Relaxed structures: SnGe

Hydrostatic pressure was applied to SnGe. The atoms and the lattice relaxed at each pressure.

SnGe (P63mc), at 0.5 GPa, relaxed in PBEsol (Quantum ESPRESSO):
{"group": "P6_3mc", "cell": {"a": 4.293, "c": 7.063}, "sites": [["Ge", "2b", "1/3", "2/3", 0.3752], ["Sn", "2b", "1/3", "2/3", 0.0008]]}

SnGe (P63mc), at 1 GPa, relaxed in PBEsol (Quantum ESPRESSO):
{"group": "P6_3mc", "cell": {"a": 4.28, "c": 7.043}, "sites": [["Ge", "2b", "1/3", "2/3", 0.3752], ["Sn", "2b", "1/3", "2/3", 0.0008]]}

SnGe (P63mc), at 1.5 GPa, relaxed in PBEsol (Quantum ESPRESSO):
{"group": "P6_3mc", "cell": {"a": 4.268, "c": 7.025}, "sites": [["Ge", "2b", "1/3", "2/3", 0.3752], ["Sn", "2b", "1/3", "2/3", 0.0008]]}
